HfMo2PtS8 (C2/m)

This crystal was derived from HfSn2PtS8 (C2/m; itself made from SnS2 by substitution) by replacing Sn by Mo.

The geometry is from PBEsol (our DFT code, 420 eV cutoff) under symmetry constraints. Values from the hybrid HSE06 (our DFT code) and the machine-learned potential SevenNet-0 follow a separate relaxation.

Computing times, on virtual CPUs of a shared AMD EPYC server
Method | k-points | One run
PBEsol (our DFT code) | 5×5×5 | 46 s on 1 CPU
r2SCAN (our DFT code) | 5×5×5 | 57 s on 1 CPU
MVS (VASP) | 5×5×5 | not given
HSE06 (our DFT code) | 5×5×5 | 76 s on 6 CPUs
SevenNet-0 | n/a | under 1 s on 1 CPU
PBEsol+DMFT (w2dynamics) | 6×6×6 | not given
One run is the wall time to compute the 12-atom cell from scratch, at fixed geometry with those k-points, plus any analysis of its bands, orbitals and charges, which differs between methods. DMFT's k-points and times are for primitive cells, which can have fewer atoms, and one run covers its bands and all the iterations of its loop.

A machine-learned potential finds that this structure, once disturbed, distorts and gains at least 41 meV per atom. The formation energy's elemental references include the S8 molecule. HSE06 tends to make a metal's bands too wide and its moments too large, so a GGA is often nearer to measurement. The density of states is a broadened average over interpolated bands, and can be 20% or more from the value at the Fermi level itself.

Monoclinic, C2/m (No. 12), with a = 11.892 Å, b = 6.526 Å, c = 6.995 Å, β = 121.9°
S 4i (0.2619, 0, 0.261), 8j (0.0125, 0.236, 0.750), 4i (0.2528, 0, 0.746)
Mo 4e (1/4, 1/4, 0)
Hf 2b (0, 1/2, 0)
Pt 2d (0, 1/2, 1/2)

Formation energy (eV/atom): PBEsol gives −0.722, HSE06 gives −0.691, SevenNet-0 gives −0.741
Volume per atom (Å³): PBEsol gives 19.21, HSE06 gives 20.21, SevenNet-0 gives 19.59
Bulk modulus (GPa): PBEsol gives 49, SevenNet-0 gives 41
Density of states within 0.4 eV of E_F (states/eV per atom): PBEsol gives 0.50, HSE06 gives 0.34
Shear modulus (GPa): PBEsol gives 27, SevenNet-0 gives 16
Debye temperature from elasticity (K): PBEsol gives 265, SevenNet-0 gives 204

It has no band gap in PBEsol, and the states at the Fermi level are mainly Mo d and S p. It has none in HSE06 either. Dynamical mean-field theory (PBEsol+DMFT in w2dynamics; U = 3.2 eV and J = 0.53 eV on Mo d; a static U of 3 eV on S p) describes the paramagnet at 600 K. Such results depend on U and J, and some true Mott insulators stay metals. The paramagnet is a Fermi liquid. It has a mass enhancement of 1.3 and no large unscreened d moment.

At 0 K, PBEsol finds it unstable, with imaginary vibration at the zone centre (down to 49i cm⁻¹).